Relaxed structures: ZrAuIn

In ZrAuIn, every Au atom was replaced by Cu, Zn or Pt. Each began in the structure of ZrAuIn, and the atoms and the lattice relaxed within its symmetry.

ZrAuIn (P63/mmc), relaxed in MS0 (VASP):
{"group": "P6_3/mmc", "cell": {"a": 4.789, "c": 6.069}, "sites": [["Au", "2d", "1/3", "2/3", 0.75], ["In", "2a", 0, 0, 0], ["Zr", "2c", "1/3", "2/3", 0.25]]}

ZrAuIn (P63/mmc), relaxed in r2SCAN+rVV10 (our DFT code):
{"group": "P6_3/mmc", "cell": {"a": 4.798, "c": 6.073}, "sites": [["Au", "2d", "1/3", "2/3", 0.75], ["In", "2a", 0, 0, 0], ["Zr", "2c", "1/3", "2/3", 0.25]]}

ZrAuIn (P63/mmc), relaxed in LDA (SIESTA):
{"group": "P6_3/mmc", "cell": {"a": 4.733, "c": 5.997}, "sites": [["Au", "2d", "1/3", "2/3", 0.75], ["In", "2a", 0, 0, 0], ["Zr", "2c", "1/3", "2/3", 0.25]]}

ZrCuIn (P63/mmc), relaxed in PBEsol (our DFT code):
{"group": "P6_3/mmc", "cell": {"a": 4.587, "c": 5.889}, "sites": [["Cu", "2d", "1/3", "2/3", 0.75], ["In", "2a", 0, 0, 0], ["Zr", "2c", "1/3", "2/3", 0.25]]}

ZrCuIn (P63/mmc), relaxed in MS0 (VASP):
{"group": "P6_3/mmc", "cell": {"a": 4.609, "c": 5.9}, "sites": [["Cu", "2d", "1/3", "2/3", 0.75], ["In", "2a", 0, 0, 0], ["Zr", "2c", "1/3", "2/3", 0.25]]}

ZrCuIn (P63/mmc), relaxed in r2SCAN+rVV10 (our DFT code):
{"group": "P6_3/mmc", "cell": {"a": 4.606, "c": 5.909}, "sites": [["Cu", "2d", "1/3", "2/3", 0.75], ["In", "2a", 0, 0, 0], ["Zr", "2c", "1/3", "2/3", 0.25]]}

ZrCuIn (P63/mmc), relaxed in LDA (SIESTA):
{"group": "P6_3/mmc", "cell": {"a": 4.531, "c": 5.845}, "sites": [["Cu", "2d", "1/3", "2/3", 0.75], ["In", "2a", 0, 0, 0], ["Zr", "2c", "1/3", "2/3", 0.25]]}

ZrZnIn (P63/mmc), unstable to distortion according to a learned potential, relaxed in PBEsol (our DFT code):
{"group": "P6_3/mmc", "cell": {"a": 4.73, "c": 5.856}, "sites": [["In", "2a", 0, 0, 0], ["Zn", "2d", "1/3", "2/3", 0.75], ["Zr", "2c", "1/3", "2/3", 0.25]]}

ZrZnIn (P63/mmc), unstable to distortion according to a learned potential, relaxed in MS0 (VASP):
{"group": "P6_3/mmc", "cell": {"a": 4.76, "c": 5.887}, "sites": [["In", "2a", 0, 0, 0], ["Zn", "2d", "1/3", "2/3", 0.75], ["Zr", "2c", "1/3", "2/3", 0.25]]}

ZrZnIn (P63/mmc), unstable to distortion according to a learned potential, relaxed in r2SCAN+rVV10 (our DFT code):
{"group": "P6_3/mmc", "cell": {"a": 4.748, "c": 5.876}, "sites": [["In", "2a", 0, 0, 0], ["Zn", "2d", "1/3", "2/3", 0.75], ["Zr", "2c", "1/3", "2/3", 0.25]]}

ZrZnIn (P63/mmc), unstable to distortion according to a learned potential, relaxed in LDA (SIESTA):
{"group": "P6_3/mmc", "cell": {"a": 4.671, "c": 5.788}, "sites": [["In", "2a", 0, 0, 0], ["Zn", "2d", "1/3", "2/3", 0.75], ["Zr", "2c", "1/3", "2/3", 0.25]]}

ZrPtIn (P63/mmc), unstable to distortion according to a learned potential, relaxed in PBEsol (our DFT code):
{"group": "P6_3/mmc", "cell": {"a": 4.728, "c": 5.881}, "sites": [["In", "2a", 0, 0, 0], ["Pt", "2d", "1/3", "2/3", 0.75], ["Zr", "2c", "1/3", "2/3", 0.25]]}

ZrPtIn (P63/mmc), unstable to distortion according to a learned potential, relaxed in MS0 (VASP):
{"group": "P6_3/mmc", "cell": {"a": 4.739, "c": 5.886}, "sites": [["In", "2a", 0, 0, 0], ["Pt", "2d", "1/3", "2/3", 0.75], ["Zr", "2c", "1/3", "2/3", 0.25]]}

ZrPtIn (P63/mmc), unstable to distortion according to a learned potential, relaxed in r2SCAN+rVV10 (our DFT code):
{"group": "P6_3/mmc", "cell": {"a": 4.745, "c": 5.899}, "sites": [["In", "2a", 0, 0, 0], ["Pt", "2d", "1/3", "2/3", 0.75], ["Zr", "2c", "1/3", "2/3", 0.25]]}

ZrPtIn (P63/mmc), unstable to distortion according to a learned potential, relaxed in LDA (SIESTA):
{"group": "P6_3/mmc", "cell": {"a": 4.689, "c": 5.831}, "sites": [["In", "2a", 0, 0, 0], ["Pt", "2d", "1/3", "2/3", 0.75], ["Zr", "2c", "1/3", "2/3", 0.25]]}

ZrCuIn (P63/mmc), held on the lattice of ZrAuIn, relaxed in r2SCAN (our DFT code):
{"group": "P6_3/mmc", "cell": {"a": 4.816, "c": 6.108}, "sites": [["Cu", "2d", "1/3", "2/3", 0.75], ["In", "2a", 0, 0, 0], ["Zr", "2c", "1/3", "2/3", 0.25]]}

ZrCuIn (P63/mmc), held on the lattice of ZrAuIn, relaxed in PBEsol (our DFT code):
{"group": "P6_3/mmc", "cell": {"a": 4.779, "c": 6.056}, "sites": [["Cu", "2d", "1/3", "2/3", 0.75], ["In", "2a", 0, 0, 0], ["Zr", "2c", "1/3", "2/3", 0.25]]}

ZrCuIn (P63/mmc), held on the lattice of ZrAuIn, relaxed in MS0 (VASP):
{"group": "P6_3/mmc", "cell": {"a": 4.789, "c": 6.069}, "sites": [["Cu", "2d", "1/3", "2/3", 0.75], ["In", "2a", 0, 0, 0], ["Zr", "2c", "1/3", "2/3", 0.25]]}

ZrCuIn (P63/mmc), held on the lattice of ZrAuIn, relaxed in r2SCAN+rVV10 (our DFT code):
{"group": "P6_3/mmc", "cell": {"a": 4.799, "c": 6.072}, "sites": [["Cu", "2d", "1/3", "2/3", 0.75], ["In", "2a", 0, 0, 0], ["Zr", "2c", "1/3", "2/3", 0.25]]}

ZrCuIn (P63/mmc), held on the lattice of ZrAuIn, relaxed in LDA (SIESTA):
{"group": "P6_3/mmc", "cell": {"a": 4.733, "c": 5.997}, "sites": [["Cu", "2d", "1/3", "2/3", 0.75], ["In", "2a", 0, 0, 0], ["Zr", "2c", "1/3", "2/3", 0.25]]}
